Crystal record: SbTaO4 (Pmn21)

The starting structure is that of MnO2 (Pnma), with Mn replaced by equal parts of Sb and Ta in one ordered arrangement.

PBEsol: plane-wave DFT (VASP), gave the structure
PBE0@PBE: hybrid DFT (GPAW), at the PBEsol geometry
SevenNet-l3i5: machine-learned potential, relaxed for itself

Computing times, on virtual CPUs of a shared server
Method | k-points | One run
PBEsol (VASP) | 8×2×6 | not given
rSCAN (VASP) | 8×2×6 | not given
PBE0@PBE (GPAW) | 5×1×3 | 82 s on 4 CPUs
SevenNet-l3i5 | n/a | under 1 s on 1 CPU
One run is the wall time to compute the 12-atom cell from scratch, at fixed geometry with those k-points, plus any analysis of its bands, orbitals and charges, which differs between methods.

A machine-learned potential finds that this structure, once disturbed, distorts and gains at least 63 meV per atom. The PBE0@PBE k-mesh misses a band edge, which was reached by a step of 0.10 eV along the PBEsol bands. A static permittivity above about 25 can be sensitive to the pseudopotential for Ta. Programs then differ by 10 to 40%, and two that agree can share an error.

Property | Method and value
Band gap (eV) | PBEsol gives 2.05, PBE0@PBE gives 3.96
Formation energy (eV/atom) | PBEsol gives −2.130, SevenNet-l3i5 gives −2.030
Volume per atom (Å³) | PBEsol gives 13.68, SevenNet-l3i5 gives 14.47
Mean static permittivity | PBEsol gives 76.0
Bulk modulus (GPa) | PBEsol gives 72

In PBEsol the gap is indirect; the valence edge is mainly O p and Sb s; the conduction edge is mainly Ta d.

At 0 K, PBEsol finds no imaginary vibration at the zone centre, though SevenNet-l3i5 finds it unstable, with imaginary vibration at the zone centre (down to 63i cm⁻¹).

The crystal is orthorhombic (Pmn21). Its primitive cell in POSCAR format:
SbTaO4
1.0
3.1644 0 0
0 11.2012 0
0 0 4.6325
O Sb Ta
8 2 2
Direct
0.5 0.9612 0.737
0 0.4759 0.3568
0 0.0388 0.237
0.5 0.5241 0.8568
0.5 0.8413 0.2781
0 0.7314 0.6652
0.5 0.2686 0.1652
0 0.1587 0.7781
0 0.3934 0.9626
0.5 0.6066 0.4626
0.5 0.1129 0.0003
0 0.8871 0.5003